Relaxed structures: SrY3Zn4

One point defect at a time was put into SrY3Zn4: Zn-on-Sr antisite; Sr-on-Y antisite (site 1 of 3); Y vacancy (site 2 of 3). The perfect cell has 32 atoms. Its lattice was held, and the atoms relaxed.

A neutral Zn-on-Sr antisite in SrY3Zn4 (P4/mmm), 32-atom cell, relaxed in r2SCAN:
{"group": "I4/mmm", "cell": {"a": 10.321, "c": 14.405}, "sites": [["Sr", "2b", 0, 0, 0.5], ["Sr", "4c", 0, 0.5, 0], ["Y", "4d", 0, 0.5, 0.25], ["Y", "4e", 0, 0, 0.2398], ["Y", "8f", 0.25, 0.25, 0.25], ["Y", "8h", 0.2378, 0.2378, 0], ["Zn", "2a", 0, 0, 0], ["Zn", "16n", 0, 0.2396, 0.1278], ["Zn", "16n", 0, 0.2454, 0.3663]]}

A neutral Zn-on-Sr antisite in SrY3Zn4 (P4/mmm), 32-atom cell, relaxed in PBEsol:
{"group": "I4/mmm", "cell": {"a": 10.175, "c": 14.254}, "sites": [["Sr", "2b", 0, 0, 0.5], ["Sr", "4c", 0, 0.5, 0], ["Y", "4d", 0, 0.5, 0.25], ["Y", "4e", 0, 0, 0.2415], ["Y", "8f", 0.25, 0.25, 0.25], ["Y", "8h", 0.2391, 0.2391, 0], ["Zn", "2a", 0, 0, 0], ["Zn", "16n", 0, 0.2378, 0.1266], ["Zn", "16n", 0, 0.246, 0.3672]]}

A neutral Sr-on-Y antisite (site 1 of 3) in SrY3Zn4 (P4/mmm), 32-atom cell, relaxed in r2SCAN:
{"group": "I4/mmm", "cell": {"a": 10.321, "c": 14.405}, "sites": [["Sr", "2b", 0, 0, 0.5], ["Sr", "4d", 0, 0.5, 0.25], ["Sr", "4e", 0, 0, 0.2512], ["Y", "2a", 0, 0, 0], ["Y", "4c", 0, 0.5, 0], ["Y", "8f", 0.25, 0.25, 0.25], ["Y", "8h", 0.2494, 0.2494, 0], ["Zn", "16n", 0, 0.2503, 0.1153], ["Zn", "16n", 0, 0.2591, 0.3816]]}

A neutral Sr-on-Y antisite (site 1 of 3) in SrY3Zn4 (P4/mmm), 32-atom cell, relaxed in PBEsol:
{"group": "I4/mmm", "cell": {"a": 10.175, "c": 14.254}, "sites": [["Sr", "2b", 0, 0, 0.5], ["Sr", "4d", 0, 0.5, 0.25], ["Sr", "4e", 0, 0, 0.2514], ["Y", "2a", 0, 0, 0], ["Y", "4c", 0, 0.5, 0], ["Y", "8f", 0.25, 0.25, 0.25], ["Y", "8h", 0.2494, 0.2494, 0], ["Zn", "16n", 0, 0.2498, 0.116], ["Zn", "16n", 0, 0.259, 0.3808]]}

A neutral Y vacancy (site 2 of 3) in SrY3Zn4 (P4/mmm), 32-atom cell, relaxed in r2SCAN:
{"group": "I4/mmm", "cell": {"a": 10.321, "c": 14.405}, "sites": [["Sr", "8h", 0.2311, 0.2311, 0], ["Y", "2b", 0, 0, 0.5], ["Y", "4c", 0, 0.5, 0], ["Y", "4d", 0, 0.5, 0.25], ["Y", "4e", 0, 0, 0.2442], ["Y", "8f", 0.25, 0.25, 0.25], ["Zn", "16n", 0, 0.2486, 0.3686], ["Zn", "16n", 0, 0.2608, 0.1439]]}

A neutral Y vacancy (site 2 of 3) in SrY3Zn4 (P4/mmm), 32-atom cell, relaxed in PBEsol:
{"group": "I4/mmm", "cell": {"a": 10.175, "c": 14.254}, "sites": [["Sr", "8h", 0.2318, 0.2318, 0], ["Y", "2b", 0, 0, 0.5], ["Y", "4c", 0, 0.5, 0], ["Y", "4d", 0, 0.5, 0.25], ["Y", "4e", 0, 0, 0.2453], ["Y", "8f", 0.25, 0.25, 0.25], ["Zn", "16n", 0, 0.2481, 0.3698], ["Zn", "16n", 0, 0.2603, 0.1427]]}
